Relaxed structures: HfPt3S8

In HfPt3S8, one Pt atom in 9 (site 2 of 2) was replaced by Al or Bi. All runs used one cell of 36 atoms, in which the atoms and the lattice relaxed.

HfPt3S8 (C2/m), relaxed in r2SCAN+D3(BJ):
{"group": "C2/m", "cell": {"a": 11.293, "b": 7.045, "c": 8.301, "beta": 132.85}, "sites": [["Hf", "2a", 0, 0, 0], ["Pt", "2b", 0, 0.5, 0], ["Pt", "4f", 0.25, 0.25, 0.5], ["S", "4i", 0.0548, 0, 0.351], ["S", "4i", 0.0571, 0.5, 0.3338], ["S", "8j", 0.2097, 0.2637, 0.1754]]}

Al substituting for Pt (site 2 of 2) in HfPt3S8 (C2/m), 1 in 9, spin-polarized, relaxed in r2SCAN+D3(BJ):
36
Lattice="-5.5891 0.0106 -6.1604 5.4862 0.0616 -6.0728 -5.5869 -10.5374 0.0187" pbc="T T T"
Hf -0.104 0.035 -12.157
S -4.284 -8.617 -11.177
S -1.37 -3.417 -10.152
S -7.066 -10.481 -10.083
Pt -5.642 -8.77 -9.189
Pt -5.638 -5.243 -9.16
Al -0.085 -1.698 -9.165
Pt -0.116 -5.163 -9.122
S -4.281 -7.015 -8.268
S -4.389 -3.479 -8.163
S 1.308 -3.452 -8.228
S 1.199 0.021 -8.177
S -6.996 -8.86 -7.193
S -6.991 -5.137 -7.164
S -1.48 -1.642 -7.165
S -1.441 -8.642 -7.145
S -1.474 -5.316 -7.133
Hf -0.067 -3.431 -6.172
Hf -5.622 -6.997 -6.119
Pt -0.084 -6.972 -6.075
Pt -5.613 -3.458 -6.114
Pt -0.044 0.001 -6.142
S -4.253 -8.857 -5.073
S -4.177 -1.816 -5.091
S 1.272 -5.302 -5.005
S -4.248 -5.134 -5.045
S 1.33 -1.64 -5.031
S -6.855 -10.516 -4.074
S -6.963 -6.979 -3.97
S -1.298 -7.002 -4.023
S -1.372 -3.502 -3.949
Pt -5.606 -8.752 -3.077
Pt -0.034 -1.734 -3.048
S -4.283 -10.503 -2.128
S -4.357 -7.003 -2.054
S -1.398 -1.828 -1.065

Al substituting for Pt (site 2 of 2) in HfPt3S8 (C2/m), 1 in 9, spin-polarized, relaxed in rVV10:
36
Lattice="-5.5246 0.0132 -6.2595 5.4528 0.0561 -6.1978 -5.5291 -10.7315 0.0292" pbc="T T T"
Hf -0.066 0.005 -12.383
S -4.187 -8.795 -11.377
S -1.354 -3.475 -10.337
S -1.462 0.047 -10.301
Pt -5.561 -8.936 -9.345
Pt -5.558 -5.34 -9.319
Pt -0.089 -5.262 -9.292
Al -0.061 -1.733 -9.333
S -4.184 -7.145 -8.391
S 1.341 -3.513 -8.365
S -4.292 -3.543 -8.3
S 1.233 0.009 -8.329
S -6.942 -9.014 -7.31
S -1.428 -8.824 -7.268
S -1.463 -5.402 -7.259
S -6.935 -5.244 -7.28
S -1.486 -1.68 -7.312
Hf -0.055 -3.471 -6.283
Pt -0.032 -0.003 -6.255
Hf -5.552 -7.127 -6.22
Pt -0.063 -7.105 -6.189
Pt -5.542 -3.519 -6.213
S -4.168 -9.01 -5.159
S -4.088 -1.842 -5.156
S 1.302 -5.386 -5.109
S -4.161 -5.239 -5.129
S 1.368 -1.678 -5.122
S -6.811 -10.711 -4.139
S -1.301 -7.136 -4.1
S -6.919 -7.109 -4.048
S -1.377 -3.57 -4.037
Pt -5.545 -8.914 -3.12
Pt -0.025 -1.768 -3.104
S -4.201 -10.697 -2.142
S -4.278 -7.131 -2.079
S -1.418 -1.857 -1.087

Bi substituting for Pt (site 2 of 2) in HfPt3S8 (C2/m), 1 in 9, spin-polarized, relaxed in r2SCAN+D3(BJ):
36
Lattice="-5.7362 -0.0132 -6.151 5.731 0.0546 -6.1461 -5.801 -10.662 0.0331" pbc="T T T"
S -4.423 -8.762 -11.198
S -7.19 -10.394 -10.285
S -1.417 -3.708 -10.35
Pt -5.756 -8.817 -9.19
Pt -5.779 -5.323 -9.195
Pt -0.075 -5.326 -9.211
Bi -0.015 -1.74 -9.217
S -4.404 -7.059 -8.266
S -4.538 -3.557 -8.185
S -4.414 -10.434 -8.051
S 1.359 -3.749 -8.116
S -7.144 -8.961 -7.208
S -1.452 -8.686 -7.249
S -1.408 -5.381 -7.203
S -7.157 -5.262 -7.219
S -1.438 -1.663 -6.95
Pt -5.791 -3.588 -6.166
Pt -5.772 -10.609 -6.089
Hf -5.781 -7.099 -6.127
Pt -0.048 -7.065 -6.125
Hf -0.043 -3.585 -5.968
S -4.323 -1.872 -5.338
S 1.366 -1.658 -5.057
S -4.405 -8.935 -5.036
S 1.357 -5.443 -5.001
S -4.419 -5.237 -5.047
S -7.024 -10.64 -4.07
S -1.271 -7.07 -4.073
S -7.159 -7.139 -3.988
S -1.444 -3.535 -3.897
Pt -5.783 -8.875 -3.06
Pt -0.013 -1.761 -3.068
S 1.419 0.013 -2.24
S -4.555 -7.114 -2.031
S -1.391 -1.864 -1.079
Hf -5.783 -10.599 -0.136

Bi substituting for Pt (site 2 of 2) in HfPt3S8 (C2/m), 1 in 9, spin-polarized, relaxed in rVV10 (doubtful):
36
Lattice="-5.6173 -0.0073 -6.2419 5.6544 0.0452 -6.2764 -5.6867 -10.8636 0.0499" pbc="T T T"
S -4.259 -8.945 -11.39
S -7.043 -10.594 -10.48
S -1.397 -3.791 -10.545
Pt -0.037 -5.436 -9.377
Bi 0.019 -1.778 -9.383
Pt -5.611 -8.983 -9.34
Pt -5.642 -5.421 -9.344
S -4.25 -7.185 -8.384
S -4.38 -3.621 -8.315
S -4.251 -10.629 -8.171
S 1.395 -3.825 -8.237
S -1.427 -8.88 -7.376
S -7.031 -9.118 -7.318
S -1.389 -5.475 -7.327
S -7.038 -5.371 -7.324
S -1.446 -1.706 -7.09
Pt -5.655 -3.652 -6.257
Pt -5.647 -10.812 -6.183
Hf -5.651 -7.232 -6.22
Pt -0.015 -7.206 -6.237
Hf -0.028 -3.638 -6.059
S -4.17 -1.895 -5.401
S 1.407 -1.695 -5.151
S -4.264 -9.094 -5.117
S 1.396 -5.532 -5.098
S -4.272 -5.346 -5.122
S -1.267 -7.21 -4.152
S -6.922 -10.843 -4.125
S -7.053 -7.28 -4.056
S -1.459 -3.606 -3.978
Pt -5.66 -9.043 -3.096
Pt 0.001 -1.797 -3.124
S 1.46 0.013 -2.27
S -4.418 -7.247 -2.047
S -1.406 -1.898 -1.097
Hf -5.657 -10.819 -0.139
